Relaxed structures from a DFT study of Ag on Sn's site in SnO2 (P42/mnm)

They can include metastable forms and reference structures, such as a clean host or a free molecule. Learned potentials proposed many of the starting structures, and made any amorphous part.

A periodic cell (1 Ag, 96 O and 47 Sn atoms, charge -2, atomic moments summing to 1 μB), relaxed in r2SCAN:
144
Lattice="-9.5187 -9.5187 0 9.5187 -9.5187 0 0 -9.5187 9.6027" pbc="T T T"
O -3.303 -12.822 0
O 1.45 -12.821 0.001
O -6.189 -10.998 0.004
O -1.453 -10.972 0
O 3.302 -10.969 0.001
Sn -4.772 -9.521 0.001
Sn 0 -9.519 0
O -3.302 -8.068 -0.001
O 1.453 -8.066 0
O -8.027 -8.026 0
O -6.201 -6.201 0
O -1.45 -6.217 -0.001
O 3.303 -6.216 0
Sn -4.759 -4.76 0
Sn 4.76 -4.76 0
Sn 0.002 -4.747 0.002
O -3.318 -3.318 0
O 1.479 -3.329 0.004
O -1.492 -1.493 0
Ag 0 0 0
Sn -2.365 -16.672 1.603
Sn 2.364 -16.675 1.593
O -3.832 -15.205 1.601
O 0.925 -15.187 1.607
O -5.676 -13.361 1.603
O -0.921 -13.342 1.596
O 3.829 -13.348 1.599
Sn -7.136 -11.901 1.62
Sn -2.379 -11.9 1.601
Sn 2.379 -11.898 1.6
Sn 7.156 -11.883 1.594
O -3.819 -10.439 1.596
O 0.923 -10.441 1.6
O 5.669 -10.443 1.607
O -5.67 -8.597 1.611
O -0.925 -8.594 1.598
O 3.823 -8.598 1.597
Sn -2.382 -7.137 1.598
Sn 2.381 -7.14 1.601
O -3.832 -5.686 1.601
O 0.92 -5.699 1.596
O -0.922 -3.85 1.611
O -0.968 -18.071 1.742
O -8.512 -10.523 1.808
O -1.473 -20.5 3.219
Sn 0.008 -19.046 3.188
O 1.461 -17.564 3.219
O -3.356 -17.546 3.219
O -6.213 -15.737 3.205
O -1.491 -15.682 3.218
O 3.305 -15.729 3.188
Sn -4.754 -14.284 3.205
Sn -0.005 -14.276 3.202
Sn 4.755 -14.274 3.192
O -8.002 -12.908 3.233
O -3.301 -12.824 3.205
O 1.452 -12.82 3.2
O 6.21 -12.823 3.188
O -6.129 -11.037 3.233
O -1.456 -10.978 3.198
O 3.301 -10.971 3.2
Sn -4.754 -9.527 3.204
Sn -0.003 -9.516 3.206
Sn 4.757 -9.514 3.202
O -3.308 -8.061 3.196
O 1.458 -8.062 3.198
O -1.458 -6.212 3.196
Sn 0.008 -4.765 3.204
O -0.913 -22.857 4.795
O -3.83 -19.957 4.799
O 0.932 -19.969 4.827
O -0.923 -18.115 4.817
O 3.819 -18.125 4.795
Sn -7.136 -16.655 4.81
Sn -2.374 -16.663 4.798
Sn 2.382 -16.654 4.793
Sn 7.134 -16.653 4.8
O -3.833 -15.204 4.812
O 0.92 -15.207 4.799
O 5.673 -15.192 4.787
O -5.673 -13.365 4.816
O 3.833 -13.352 4.791
O -0.92 -13.349 4.803
Sn -7.134 -11.904 4.803
Sn -2.382 -11.902 4.81
Sn 2.374 -11.893 4.805
Sn 7.135 -11.901 4.793
O -3.819 -10.431 4.808
O 0.923 -10.441 4.786
O -0.932 -8.587 4.776
O 3.83 -8.599 4.804
O 0.913 -5.699 4.808
Sn -0.008 -23.791 6.399
O 1.458 -22.345 6.407
O -1.459 -20.494 6.404
O 3.307 -20.495 6.407
Sn -4.757 -19.042 6.401
Sn 0.002 -19.04 6.397
Sn 4.754 -19.029 6.399
O -3.301 -17.585 6.403
O 1.456 -17.579 6.404
O 6.129 -17.52 6.369
O -6.21 -15.733 6.414
O -1.452 -15.737 6.403
O 3.301 -15.732 6.398
O 8.002 -15.648 6.369
Sn -4.755 -14.282 6.411
Sn 0.005 -14.28 6.401
Sn 4.754 -14.273 6.398
O 1.491 -12.874 6.384
O -3.305 -12.827 6.415
O 6.213 -12.819 6.398
O -1.461 -10.992 6.384
O 3.356 -11.01 6.384
Sn -0.008 -9.51 6.414
O 1.473 -8.057 6.384
O 8.512 -18.033 7.795
O 0.968 -10.485 7.86
O 0.922 -24.707 7.992
O -0.921 -22.857 8.006
O 3.832 -22.87 8.002
Sn -2.381 -21.416 8.002
Sn 2.382 -21.419 8.005
O -3.823 -19.958 8.006
O 0.925 -19.962 8.005
O 5.67 -19.959 7.992
O -5.669 -18.113 7.996
O -0.922 -18.115 8.003
O 3.819 -18.117 8.006
Sn -7.156 -16.674 8.009
Sn -2.379 -16.659 8.003
Sn 2.379 -16.656 8.002
Sn 7.137 -16.655 7.982
O -3.829 -15.209 8.003
O 0.921 -15.214 8.006
O 5.676 -15.195 8
O -0.925 -13.369 7.996
O 3.832 -13.351 8.002
Sn -2.364 -11.881 8.009
Sn 2.365 -11.884 8
O -1.479 -25.227 9.598
Sn -0.002 -23.809 9.601
Sn 4.772 -19.035 9.601
O 6.189 -17.558 9.598

A periodic cell (1 Ag, 96 O and 47 Sn atoms, atomic moments summing to 0.9 μB), relaxed in r2SCAN:
144
Lattice="-9.5187 -9.5187 0 9.5187 -9.5187 0 0 -9.5187 9.6027" pbc="T T T"
O -1.462 -15.725 0.005
Sn 0 -14.282 0.001
Sn 0 -9.519 -0.001
Sn 4.764 -9.519 0.001
O -8.08 -8.082 -0.001
O -3.308 -8.062 0.001
O 6.207 -8.057 0.005
O -1.456 -6.211 0.001
Sn 4.76 -4.76 -0.001
O -3.285 -3.286 -0.001
O -1.438 -1.437 -0.001
Ag 0 0 -0.001
Sn 2.365 -16.67 1.607
Sn -2.391 -16.646 1.609
O -3.842 -15.195 1.603
O 0.921 -15.207 1.603
O 3.84 -13.359 1.595
O -5.69 -13.347 1.597
O -0.923 -13.35 1.598
Sn -7.147 -11.89 1.581
Sn -2.38 -11.896 1.599
Sn 2.382 -11.901 1.596
Sn 7.152 -11.884 1.607
O -8.62 -10.421 1.592
O -3.836 -10.441 1.599
O 0.928 -10.446 1.595
O 5.688 -10.44 1.603
O -5.686 -8.592 1.598
O -0.923 -8.596 1.601
O 3.831 -8.595 1.598
Sn -2.376 -7.143 1.601
Sn 2.377 -7.139 1.598
O -3.832 -5.686 1.592
O 0.922 -5.683 1.599
O -0.926 -3.832 1.598
O -0.963 -18.072 1.688
O -1.45 -20.5 3.213
Sn -0.021 -19.016 3.204
O -3.331 -17.561 3.215
O 1.463 -17.589 3.213
O -6.217 -15.727 3.197
O -1.476 -15.706 3.215
O 3.308 -15.738 3.197
Sn -4.769 -14.268 3.2
Sn -0.003 -14.276 3.201
Sn 4.768 -14.287 3.199
O -8.081 -12.801 3.187
O -3.31 -12.82 3.197
O 1.462 -12.832 3.193
O 6.219 -12.827 3.197
O -6.236 -10.956 3.187
O -1.455 -10.974 3.198
O 3.314 -10.981 3.193
Sn -4.762 -9.515 3.198
Sn 0.006 -9.524 3.197
Sn 4.757 -9.516 3.201
O -3.301 -8.066 3.202
O 1.455 -8.063 3.198
O -1.453 -6.218 3.202
Sn -0.004 -4.757 3.198
Sn 2.368 -21.405 4.794
O -3.829 -19.96 4.798
O 0.915 -19.953 4.798
O -0.936 -18.102 4.817
O 3.843 -18.108 4.805
Sn 2.383 -16.656 4.805
Sn -2.39 -16.647 4.807
O -8.589 -15.194 4.795
O -3.846 -15.191 4.805
O 0.922 -15.208 4.798
O 5.696 -15.214 4.802
O 3.846 -13.365 4.796
O 8.589 -13.361 4.805
O -5.696 -13.341 4.798
O -0.922 -13.348 4.803
Sn -2.384 -11.901 4.796
Sn 2.39 -11.909 4.792
Sn 7.137 -11.902 4.805
O 0.936 -10.454 4.786
O -3.843 -10.448 4.795
O -0.914 -8.604 4.803
O 3.829 -8.597 4.803
Sn -2.368 -7.151 4.807
Sn 2.382 -7.135 4.796
Sn 0.004 -23.799 6.402
O 1.453 -22.338 6.398
O -1.455 -20.493 6.403
O 3.301 -20.491 6.398
Sn -4.757 -19.04 6.399
Sn -0.005 -19.033 6.404
Sn 4.762 -19.041 6.403
O -3.313 -17.575 6.407
O 1.455 -17.582 6.403
O 6.237 -17.6 6.414
O 8.082 -15.755 6.414
O -6.219 -15.73 6.404
O -1.462 -15.724 6.407
O 3.31 -15.736 6.404
Sn -4.767 -14.27 6.401
Sn 0.003 -14.28 6.399
Sn 4.769 -14.288 6.401
O -3.308 -12.819 6.404
O 1.477 -12.85 6.387
O 6.217 -12.828 6.404
O -1.463 -10.968 6.388
O 3.331 -10.996 6.387
Sn 0.021 -9.539 6.397
O 1.45 -8.056 6.387
O 0.965 -10.483 7.912
O 0.927 -24.724 8.003
O -0.922 -22.873 8.001
O 3.832 -22.87 8.008
Sn -2.377 -21.417 8.002
Sn 2.376 -21.413 8
O -3.831 -19.96 8.002
O 0.923 -19.96 8
O 5.686 -19.964 8.003
O -5.688 -18.117 7.997
O -0.928 -18.11 8.005
O 3.836 -18.115 8.002
O 8.62 -18.135 8.009
Sn -7.152 -16.673 7.994
Sn -2.382 -16.655 8.005
Sn 2.38 -16.66 8.002
Sn 7.148 -16.666 8.02
O -3.84 -15.197 8.006
O 0.923 -15.206 8.002
O 5.691 -15.209 8.004
O 3.842 -13.361 7.998
O -0.92 -13.349 7.998
Sn -2.365 -11.886 7.994
Sn 2.391 -11.91 7.993
O -3.304 -22.342 9.602
O 1.456 -22.345 9.6
O -6.207 -20.498 9.596
O -1.454 -20.492 9.602
O 3.308 -20.493 9.6
Sn -4.764 -19.037 9.6
O 1.454 -17.583 9.602
O -6.233 -15.752 9.602
O 3.304 -15.733 9.601
Sn -4.759 -14.278 9.602
Sn 0 -14.274 9.6
O 1.461 -12.831 9.596

A periodic cell (48 O and 24 Sn atoms), relaxed in HSE06:
72
Lattice="9.5187 0 0 0 9.5187 0 0 0 9.6027" pbc="T T T"
Sn 0 0 0
Sn 4.759 0 0
O 1.458 1.458 0
O 6.217 1.458 0
O 3.301 3.301 0
O 8.061 3.301 0
Sn 0 4.759 0
Sn 4.759 4.759 0
O 1.458 6.217 0
O 6.217 6.217 0
O 3.301 8.061 0
O 8.061 8.061 0
O 3.838 0.922 1.6
O 8.597 0.922 1.6
Sn 2.38 2.38 1.6
Sn 7.139 2.38 1.6
O 0.922 3.838 1.601
O 5.681 3.838 1.601
O 3.838 5.681 1.6
O 8.597 5.681 1.6
Sn 2.38 7.139 1.6
Sn 7.139 7.139 1.6
O 0.922 8.597 1.601
O 5.681 8.597 1.601
Sn 0 0 3.201
Sn 4.759 0 3.201
O 1.458 1.458 3.201
O 6.217 1.458 3.201
O 3.301 3.301 3.201
O 8.061 3.301 3.201
Sn 0 4.759 3.201
Sn 4.759 4.759 3.201
O 1.458 6.217 3.201
O 6.217 6.217 3.201
O 3.301 8.061 3.201
O 8.061 8.061 3.201
O 3.838 0.922 4.801
O 8.597 0.922 4.801
Sn 2.38 2.38 4.801
Sn 7.139 2.38 4.801
O 0.922 3.838 4.801
O 5.681 3.838 4.801
O 3.838 5.681 4.801
O 8.597 5.681 4.801
Sn 2.38 7.139 4.801
Sn 7.139 7.139 4.801
O 0.922 8.597 4.801
O 5.681 8.597 4.801
Sn 0 0 6.402
Sn 4.759 0 6.402
O 1.458 1.458 6.402
O 6.217 1.458 6.402
O 3.301 3.301 6.402
O 8.061 3.301 6.402
Sn 0 4.759 6.402
Sn 4.759 4.759 6.402
O 1.458 6.217 6.402
O 6.217 6.217 6.402
O 3.301 8.061 6.402
O 8.061 8.061 6.402
O 3.838 0.922 8.002
O 8.597 0.922 8.002
Sn 2.38 2.38 8.002
Sn 7.139 2.38 8.002
O 0.922 3.838 8.002
O 5.681 3.838 8.002
O 3.838 5.681 8.002
O 8.597 5.681 8.002
Sn 2.38 7.139 8.002
Sn 7.139 7.139 8.002
O 0.922 8.597 8.002
O 5.681 8.597 8.002

A periodic cell (1 Ag, 48 O and 23 Sn atoms, charge +1), relaxed in HSE06:
72
Lattice="9.5187 0 0 0 9.5187 0 0 0 9.6027" pbc="T T T"
Sn 4.756 0.011 0
Ag 9.516 0.01 0.001
O 1.416 1.436 0
O 6.213 1.474 0
O 3.269 3.283 0
O 8.056 3.309 0.001
Sn 4.755 4.771 0
Sn 9.515 4.771 0
O 1.456 6.23 0
O 6.244 6.258 0.001
O 3.3 8.069 0
O 8.098 8.103 0
O 3.831 0.933 1.599
O 8.611 0.899 1.556
Sn 2.373 2.387 1.619
Sn 7.122 2.404 1.592
O 0.92 3.847 1.599
O 5.672 3.855 1.593
O 3.841 5.685 1.594
O 8.593 5.695 1.599
Sn 2.39 7.137 1.589
Sn 7.14 7.155 1.619
O 0.898 8.637 1.558
O 5.682 8.609 1.599
Sn 4.756 0.011 3.201
Sn 9.516 0.011 3.211
O 6.244 1.449 3.189
O 1.445 1.466 3.204
O 3.299 3.313 3.203
O 8.078 3.283 3.188
Sn 4.757 4.77 3.204
Sn 9.516 4.77 3.2
O 6.213 6.228 3.203
O 1.437 6.258 3.187
O 3.27 8.089 3.187
O 8.064 8.078 3.204
O 3.847 0.944 4.801
O 8.594 0.932 4.802
Sn 2.381 2.395 4.802
Sn 7.136 2.39 4.802
O 5.682 3.845 4.802
O 0.931 3.863 4.802
O 3.83 5.696 4.802
O 8.582 5.677 4.801
Sn 7.132 7.145 4.802
Sn 2.376 7.152 4.801
O 0.919 8.609 4.801
O 5.665 8.596 4.802
Sn 4.756 0.011 6.403
Sn 9.515 0.011 6.392
O 6.243 1.449 6.415
O 1.448 1.463 6.399
O 3.299 3.313 6.401
O 8.077 3.283 6.415
Sn 4.756 4.77 6.4
Sn 9.516 4.771 6.403
O 6.213 6.228 6.4
O 1.436 6.258 6.416
O 3.269 8.091 6.416
O 8.066 8.076 6.4
O 3.831 0.933 8.004
O 8.616 0.903 8.046
Sn 2.372 2.386 7.984
Sn 7.122 2.404 8.012
O 0.919 3.846 8.004
O 5.672 3.856 8.01
O 3.841 5.686 8.009
O 8.592 5.693 8.004
Sn 2.39 7.137 8.014
Sn 7.14 7.153 7.984
O 0.897 8.639 8.047
O 5.683 8.608 8.004

A periodic cell (1 Ag, 48 O and 23 Sn atoms, net moment 1 μB), relaxed in HSE06:
72
Lattice="9.5187 0 0 0 9.5187 0 0 0 9.6027" pbc="T T T"
O 6.216 1.466 0.004
O 8.059 3.312 0.004
O 3.838 0.923 1.593
Sn 2.37 2.372 1.604
Sn 7.135 2.391 1.61
O 0.92 3.836 1.599
O 5.68 3.846 1.591
O 3.843 5.684 1.588
O 8.604 5.69 1.593
Sn 2.38 7.146 1.575
Sn 7.154 7.157 1.604
O 0.897 8.626 1.574
O 5.689 8.606 1.599
O 8.569 0.962 1.684
Sn 4.759 0.009 3.197
Sn 9.51 0.017 3.203
O 1.472 1.455 3.206
O 6.201 1.478 3.213
O 3.308 3.303 3.192
O 8.048 3.326 3.214
Sn 4.765 4.761 3.195
Sn 9.518 4.767 3.197
O 1.452 6.236 3.177
O 6.223 6.218 3.193
O 3.29 8.075 3.177
O 8.07 8.056 3.206
O 3.846 0.927 4.804
O 8.599 0.928 4.813
Sn 2.391 2.389 4.797
Sn 7.143 2.383 4.811
O 0.93 3.844 4.79
O 5.685 3.841 4.806
O 3.844 5.682 4.788
O 8.599 5.681 4.804
Sn 2.386 7.141 4.783
Sn 7.138 7.136 4.797
O 0.93 8.597 4.78
O 5.683 8.597 4.79
O 6.239 1.449 6.418
O 1.458 1.469 6.388
O 3.306 3.306 6.402
O 8.077 3.288 6.417
Sn 0.011 4.757 6.397
Sn 4.764 4.763 6.399
O 1.481 6.198 6.38
O 6.221 6.221 6.401
O 3.329 8.046 6.38
O 8.057 8.069 6.388
Sn 0.02 9.507 6.391
Sn 4.769 9.515 6.397
O 0.962 8.564 7.91
O 3.84 0.918 7.995
O 8.632 0.898 8.02
Sn 2.374 2.367 7.99
Sn 7.149 2.378 8.02
O 0.925 3.834 8.001
O 5.686 3.84 8.005
O 3.849 5.678 8.003
O 8.609 5.688 7.995
Sn 2.394 7.133 7.983
Sn 7.159 7.152 7.99
O 5.691 8.601 8.001
Ag 0.004 0.002 9.598
Sn 4.764 0.003 9.598
O 1.441 1.435 9.598
O 3.286 3.284 9.598
Sn 0.005 4.762 9.598
Sn 4.765 4.762 9.598
O 1.47 6.213 9.589
O 6.244 6.24 9.598
O 3.312 8.057 9.59
O 8.088 8.089 9.598

A periodic cell (1 Ag, 48 O and 23 Sn atoms, charge -1, net moment 2 μB), relaxed in HSE06:
72
Lattice="9.5187 0 0 0 9.5187 0 0 0 9.6027" pbc="T T T"
O 3.844 0.922 1.602
Sn 2.374 2.374 1.594
Sn 7.149 2.371 1.602
O 0.924 3.845 1.603
O 5.686 3.835 1.601
O 3.835 5.684 1.601
O 8.596 5.674 1.602
Sn 2.373 7.147 1.601
Sn 7.146 7.146 1.594
O 5.677 8.597 1.603
O 8.573 0.943 1.672
O 0.948 8.575 1.673
Sn 0.001 0 3.189
Sn 4.76 0 3.198
O 1.467 1.468 3.208
O 6.196 1.473 3.209
O 3.305 3.303 3.197
O 8.048 3.322 3.209
Sn 0.001 4.76 3.199
Sn 4.761 4.759 3.196
O 1.472 6.198 3.209
O 6.216 6.216 3.197
O 3.324 8.046 3.21
O 8.053 8.05 3.209
O 3.836 0.918 4.799
O 8.598 0.92 4.8
Sn 2.383 2.382 4.8
Sn 7.143 2.377 4.799
O 0.92 3.837 4.8
O 5.68 3.841 4.8
O 3.841 5.678 4.799
O 8.6 5.682 4.8
Sn 2.378 7.142 4.801
Sn 7.138 7.137 4.8
O 0.922 8.599 4.8
O 5.685 8.601 4.8
Sn 0.001 0 6.411
Sn 4.761 0 6.401
O 1.467 1.468 6.391
O 6.197 1.473 6.39
O 3.305 3.303 6.402
O 8.048 3.321 6.39
Sn 0.001 4.76 6.401
Sn 4.76 4.759 6.404
O 1.473 6.197 6.39
O 6.215 6.216 6.402
O 3.325 8.046 6.39
O 8.053 8.051 6.391
O 8.573 0.944 7.927
O 0.947 8.575 7.928
O 3.844 0.922 7.997
Sn 2.374 2.373 8.005
Sn 7.148 2.372 7.998
O 0.925 3.845 7.997
O 5.686 3.836 7.998
O 3.835 5.684 7.999
O 8.596 5.674 7.997
Sn 2.372 7.148 7.998
Sn 7.147 7.146 8.005
O 5.677 8.597 7.997
Ag 0.001 0 9.601
Sn 4.76 0 9.602
O 1.495 1.498 9.601
O 6.206 1.468 9.601
O 3.316 3.313 9.601
O 8.053 3.311 9.601
Sn 0.001 4.76 9.601
Sn 4.76 4.759 9.601
O 1.467 6.207 9.601
O 6.205 6.206 9.601
O 8.026 8.02 9.601
O 3.314 8.051 9.601

A periodic cell (1 Ag, 48 O and 23 Sn atoms, charge -2, net moment 1 μB), relaxed in HSE06:
72
Lattice="9.5187 0 0 0 9.5187 0 0 0 9.6027" pbc="T T T"
O 1.477 6.197 0.004
O 3.324 8.041 0.004
O 3.841 0.913 1.605
Sn 2.367 2.363 1.589
Sn 7.157 2.362 1.603
O 0.918 3.838 1.602
O 5.688 3.833 1.599
O 3.839 5.68 1.601
O 8.605 5.678 1.605
Sn 2.378 7.142 1.626
Sn 7.157 7.153 1.589
O 5.683 8.603 1.602
O 8.553 0.965 1.739
O 1.008 8.515 1.815
O 1.471 1.481 3.213
O 6.164 1.496 3.214
O 3.305 3.303 3.193
O 8.025 3.354 3.214
Sn 0.004 4.756 3.203
Sn 4.762 4.757 3.196
O 1.516 6.135 3.235
O 6.215 6.215 3.192
O 3.387 8.002 3.235
O 8.04 8.047 3.213
Sn 0.008 9.512 3.186
Sn 4.764 9.515 3.203
O 3.817 0.902 4.795
O 8.596 0.923 4.787
Sn 2.385 2.384 4.8
Sn 7.144 2.376 4.796
O 0.905 3.817 4.805
O 5.675 3.846 4.796
O 3.846 5.672 4.804
O 8.616 5.702 4.795
Sn 2.377 7.143 4.804
Sn 7.136 7.135 4.8
O 0.925 8.596 4.813
O 5.704 8.617 4.805
Sn 4.757 0.004 6.396
Sn 9.513 0.007 6.414
O 1.48 1.472 6.386
O 6.134 1.516 6.365
O 3.305 3.303 6.407
O 8.005 3.384 6.365
Sn 4.758 4.761 6.404
Sn 9.516 4.763 6.396
O 1.495 6.164 6.385
O 6.215 6.215 6.407
O 3.357 8.023 6.385
O 8.049 8.038 6.386
O 8.513 1.004 7.785
O 0.968 8.554 7.861
O 3.838 0.916 7.998
Sn 2.364 2.366 8.01
Sn 7.143 2.377 7.974
O 0.915 3.841 7.994
O 5.682 3.839 7.998
O 3.833 5.686 8.001
O 8.603 5.68 7.998
Sn 2.364 7.156 7.996
Sn 7.154 7.156 8.01
O 5.68 8.605 7.994
Ag 0.001 0 9.601
Sn 4.76 0 9.601
O 1.498 1.498 9.601
O 6.197 1.477 9.595
O 3.318 3.316 9.601
O 8.043 3.322 9.595
Sn 0.001 4.759 9.601
Sn 4.76 4.759 9.601
O 6.202 6.202 9.601
O 8.023 8.02 9.601

A periodic cell (1 Ag, 48 O and 23 Sn atoms, charge -3), relaxed in HSE06:
72
Lattice="9.5187 0 0 0 9.5187 0 0 0 9.6027" pbc="T T T"
O 3.854 0.921 1.611
Sn 2.388 2.388 1.593
Sn 7.142 2.377 1.616
O 5.684 3.837 1.618
O 0.923 3.855 1.609
O 3.837 5.681 1.617
O 8.598 5.665 1.611
Sn 2.381 7.139 1.616
Sn 7.132 7.131 1.593
O 5.666 8.598 1.609
O 8.506 1.011 1.835
O 1.021 8.503 1.853
Sn 9.517 0.002 3.184
O 1.48 1.486 3.208
O 6.134 1.514 3.234
O 3.308 3.307 3.204
O 8.007 3.385 3.234
Sn 0.002 4.759 3.207
Sn 4.76 4.76 3.206
O 1.52 6.128 3.235
O 6.211 6.213 3.204
O 3.393 7.998 3.235
O 8.036 8.038 3.208
Sn 4.761 9.517 3.208
O 3.809 0.898 4.798
O 8.594 0.924 4.799
Sn 2.378 2.377 4.8
Sn 7.147 2.373 4.799
O 0.9 3.809 4.802
O 5.676 3.845 4.798
O 3.845 5.673 4.801
O 8.62 5.71 4.798
Sn 2.373 7.146 4.8
Sn 7.143 7.142 4.799
O 0.926 8.595 4.801
O 5.712 8.621 4.802
Sn 4.76 0.001 6.392
O 1.484 1.481 6.391
O 6.128 1.52 6.364
O 3.309 3.306 6.395
O 8.001 3.39 6.364
Sn 0 4.76 6.392
Sn 4.76 4.76 6.393
O 1.514 6.134 6.366
O 6.213 6.212 6.395
O 3.387 8.004 6.366
O 8.04 8.034 6.392
Sn 0.003 9.517 6.415
O 8.501 1.016 7.749
O 1.015 8.507 7.763
O 3.855 0.921 7.99
Sn 2.389 2.388 8.007
Sn 7.139 2.38 7.983
O 5.683 3.837 7.983
O 0.923 3.854 7.989
O 3.837 5.682 7.982
O 8.597 5.664 7.99
Sn 2.379 7.141 7.984
Sn 7.132 7.131 8.007
O 5.667 8.598 7.989
Sn 4.76 0 9.601
O 6.189 1.482 9.601
O 1.58 1.58 9.601
O 8.039 3.329 9.601
O 3.356 3.354 9.601
Sn 0.001 4.76 9.601
Sn 4.761 4.76 9.601
O 1.481 6.19 9.601
O 6.165 6.165 9.601
O 7.941 7.938 9.601
O 3.331 8.038 9.601
Ag 0.002 9.517 9.601

A periodic cell (48 O and 24 Sn atoms), relaxed in DD-RSH-CAM:
72
Lattice="9.5187 0 0 0 9.5187 0 0 0 9.6027" pbc="T T T"
Sn 0 0 0
Sn 4.759 0 0
O 1.46 1.46 0
O 6.22 1.46 0
O 3.299 3.299 0
O 8.058 3.299 0
Sn 0 4.759 0
Sn 4.759 4.759 0
O 1.46 6.22 0
O 6.22 6.22 0
O 3.299 8.058 0
O 8.058 8.058 0
O 3.84 0.919 1.6
O 8.599 0.919 1.6
Sn 2.38 2.38 1.6
Sn 7.139 2.38 1.6
O 0.919 3.84 1.601
O 5.679 3.84 1.601
O 3.84 5.679 1.6
O 8.599 5.679 1.6
Sn 2.38 7.139 1.6
Sn 7.139 7.139 1.6
O 0.919 8.599 1.601
O 5.679 8.599 1.601
Sn 0 0 3.201
Sn 4.759 0 3.201
O 1.46 1.46 3.201
O 6.22 1.46 3.201
O 3.299 3.299 3.201
O 8.058 3.299 3.201
Sn 0 4.759 3.201
Sn 4.759 4.759 3.201
O 1.46 6.22 3.201
O 6.22 6.22 3.201
O 3.299 8.058 3.201
O 8.058 8.058 3.201
O 3.84 0.919 4.801
O 8.599 0.919 4.801
Sn 2.38 2.38 4.801
Sn 7.139 2.38 4.801
O 0.919 3.84 4.801
O 5.679 3.84 4.801
O 3.84 5.679 4.801
O 8.599 5.679 4.801
Sn 2.38 7.139 4.801
Sn 7.139 7.139 4.801
O 0.919 8.599 4.801
O 5.679 8.599 4.801
Sn 0 0 6.402
Sn 4.759 0 6.402
O 1.46 1.46 6.402
O 6.22 1.46 6.402
O 3.299 3.299 6.402
O 8.058 3.299 6.402
Sn 0 4.759 6.402
Sn 4.759 4.759 6.402
O 1.46 6.22 6.402
O 6.22 6.22 6.402
O 3.299 8.058 6.402
O 8.058 8.058 6.402
O 3.84 0.919 8.002
O 8.599 0.919 8.002
Sn 2.38 2.38 8.002
Sn 7.139 2.38 8.002
O 0.919 3.84 8.002
O 5.679 3.84 8.002
O 3.84 5.679 8.002
O 8.599 5.679 8.002
Sn 2.38 7.139 8.002
Sn 7.139 7.139 8.002
O 0.919 8.599 8.002
O 5.679 8.599 8.002

A periodic cell (1 Ag, 48 O and 23 Sn atoms, charge +1), relaxed in DD-RSH-CAM:
72
Lattice="9.5187 0 0 0 9.5187 0 0 0 9.6027" pbc="T T T"
Sn 4.756 0.011 0
Ag 9.515 0.011 0
O 1.41 1.428 0
O 6.211 1.478 0
O 3.264 3.277 0
O 8.05 3.314 0.001
Sn 4.756 4.77 0
Sn 9.516 4.771 0
O 1.462 6.228 0
O 6.248 6.263 0
O 3.301 8.063 0
O 8.102 8.112 0
O 3.83 0.929 1.599
O 8.622 0.899 1.551
Sn 2.368 2.383 1.617
Sn 7.121 2.405 1.586
O 0.916 3.846 1.6
O 5.668 3.858 1.594
O 3.844 5.682 1.594
O 8.597 5.695 1.599
Sn 2.391 7.136 1.586
Sn 7.143 7.158 1.618
O 0.89 8.64 1.551
O 5.682 8.612 1.599
Sn 4.756 0.011 3.199
Sn 9.516 0.011 3.206
O 1.448 1.466 3.204
O 6.24 1.459 3.187
O 3.296 3.309 3.201
O 8.068 3.285 3.187
Sn 4.756 4.77 3.206
Sn 9.516 4.77 3.199
O 6.216 6.231 3.202
O 1.444 6.255 3.187
O 3.273 8.081 3.187
O 8.062 8.076 3.204
O 3.846 0.937 4.801
O 8.598 0.927 4.802
Sn 2.379 2.393 4.802
Sn 7.138 2.388 4.802
O 5.68 3.847 4.802
O 0.923 3.86 4.802
O 3.832 5.694 4.801
O 8.589 5.68 4.801
Sn 7.134 7.147 4.802
Sn 2.374 7.152 4.801
O 0.914 8.613 4.801
O 5.667 8.604 4.802
Sn 4.756 0.011 6.405
Sn 9.516 0.011 6.397
O 1.45 1.464 6.399
O 6.24 1.459 6.417
O 3.296 3.309 6.402
O 8.068 3.285 6.417
Sn 4.756 4.77 6.397
Sn 9.515 4.77 6.404
O 6.217 6.231 6.402
O 1.444 6.255 6.416
O 3.272 8.082 6.416
O 8.064 8.075 6.399
O 3.83 0.928 8.004
Sn 2.369 2.383 7.986
Sn 7.121 2.405 8.018
O 0.916 3.846 8.004
O 5.669 3.859 8.009
O 3.844 5.682 8.009
O 8.597 5.694 8.004
Sn 2.391 7.136 8.017
Sn 7.144 7.157 7.986
O 5.682 8.612 8.004
O 8.622 0.9 8.052
O 0.89 8.641 8.053

A periodic cell (1 Ag, 48 O and 23 Sn atoms, net moment 1 μB), relaxed in DD-RSH-CAM:
72
Lattice="9.5187 0 0 0 9.5187 0 0 0 9.6027" pbc="T T T"
O 6.22 1.468 0.004
O 8.057 3.308 0.004
O 3.839 0.92 1.593
Sn 2.372 2.373 1.604
Sn 7.132 2.395 1.611
O 0.917 3.838 1.599
O 5.676 3.85 1.592
O 3.845 5.681 1.588
O 8.607 5.689 1.593
Sn 2.382 7.145 1.575
Sn 7.153 7.155 1.604
O 0.892 8.632 1.57
O 5.687 8.609 1.599
O 8.567 0.963 1.693
Sn 4.76 0.009 3.197
Sn 9.51 0.017 3.205
O 1.473 1.458 3.204
O 6.204 1.48 3.214
O 3.305 3.301 3.194
O 8.046 3.324 3.214
Sn -0.001 4.767 3.197
Sn 4.764 4.762 3.195
O 1.455 6.238 3.177
O 6.226 6.221 3.195
O 3.288 8.072 3.177
O 8.067 8.055 3.204
O 3.848 0.924 4.803
O 8.601 0.926 4.814
Sn 2.39 2.387 4.797
Sn 7.142 2.384 4.811
O 0.926 3.845 4.79
O 5.682 3.844 4.805
O 3.847 5.68 4.789
O 8.602 5.679 4.803
Sn 2.387 7.14 4.783
Sn 7.139 7.137 4.797
O 0.928 8.598 4.78
O 5.681 8.6 4.791
O 1.461 1.47 6.39
O 6.241 1.452 6.418
O 3.303 3.303 6.4
O 8.074 3.286 6.417
Sn 0.011 4.757 6.397
Sn 4.764 4.762 6.399
O 1.482 6.201 6.379
O 6.224 6.223 6.4
O 3.326 8.044 6.379
O 8.056 8.066 6.39
Sn 0.02 9.507 6.388
Sn 4.769 9.516 6.397
O 0.963 8.562 7.901
O 3.841 0.915 7.995
O 8.637 0.892 8.024
Sn 2.376 2.369 7.991
Sn 7.148 2.379 8.021
O 0.922 3.836 8.001
O 5.684 3.843 8.006
O 3.853 5.674 8.002
O 8.612 5.686 7.995
Sn 2.397 7.13 7.982
Sn 7.157 7.151 7.99
O 5.689 8.604 8.001
Ag 0.004 0.002 9.598
Sn 4.764 0.002 9.598
O 1.441 1.436 9.598
O 3.283 3.282 9.598
Sn 0.005 4.762 9.598
Sn 4.765 4.762 9.598
O 1.472 6.217 9.589
O 6.246 6.243 9.598
O 3.309 8.055 9.59
O 8.087 8.087 9.598
